W2CuNi (P4/mmm)

This crystal was modelled from W2RuNi (P4/mmm) by replacing Ru by Cu.

Method
r2SCAN: meta-GGA DFT (our DFT code), gave the structure
HSE06: hybrid DFT (our DFT code), relaxed for itself

Computing times, on virtual CPUs of a shared AMD EPYC server
Method | k-points | One run
r2SCAN (our DFT code) | 10×10×10 | 25 s on 1 CPU
revTPSS (VASP) | 10×10×10 | not given
TM (VASP) | 10×10×10 | not given
HSE06 (our DFT code) | 8×8×8 | 62 s on 2 CPUs
One run is the wall time to compute the 4-atom cell from scratch, at fixed geometry with those k-points, plus any analysis of its bands, orbitals and charges, which differs between methods.

The properties listed below are for a state with no moment on Ni. The plasma energy is the unscreened one, from the bands' slopes on the Fermi surface, which was sampled on a fine grid of its own, and not on the k-mesh. It is not the plasmon's energy, which is shifted by transitions between bands. Among metals that have been measured, Drude fits to optical data mostly come within 10% of such values for simple and noble metals. They are up to about 40% lower for transition metals and their compounds, and lower still for strongly correlated ones. The mean over directions is a root mean square. Spin-orbit coupling can matter with W: in tests on metals with 5d elements, it lowered the plasma energy by 5% typically and 17% at most. The resistivity is only the part that phonons cause in a perfect, ordered crystal, by the Boltzmann equation with harmonic phonons and no thermal expansion. In tests, half of 74 compounds measured 1.1 to 2 times r2SCAN's value, or 1.2 to 2.1 times PBEsol's, in part from their defects. A quarter measured more, carbides often several times as much, and a few about a third less than was computed. Spin-orbit coupling is left out, and can matter with W: in tests with Ta, W, Re, Ir and Pt, leaving it out put the resistivity 4 to 36% low. The mean over directions is the inverse of the mean conductivity, and is near a polycrystal's value. HSE06 tends to make a metal's bands too wide and its moments too large, so a GGA is often nearer to measurement.

Structure
The crystal is tetragonal (P4/mmm). Its primitive cell in extended XYZ format, in Å:
4
Lattice="3.7664 0 0 0 3.7664 0 0 0 3.776" pbc="T T T"
Ni 0 0 0
Cu 1.883 1.883 0
W 0 1.883 1.888
W 1.883 0 1.888

Properties
Formation energy (eV/atom): r2SCAN gives 0.281, HSE06 gives 0.402
Volume per atom (Å³): r2SCAN gives 13.39, HSE06 gives 13.38
Resistivity from phonons at 300 K (mean over directions), in μΩ cm: r2SCAN gives 20.7
Drude plasma energy (mean over directions), in eV: r2SCAN gives 5.80

It has no band gap in r2SCAN, and the states at the Fermi level are mainly W d and Ni d. It has none in HSE06 either.

Stability
At 0 K, r2SCAN finds no imaginary vibration in a supercell of 256 atoms. In r2SCAN it is unstable against its elements.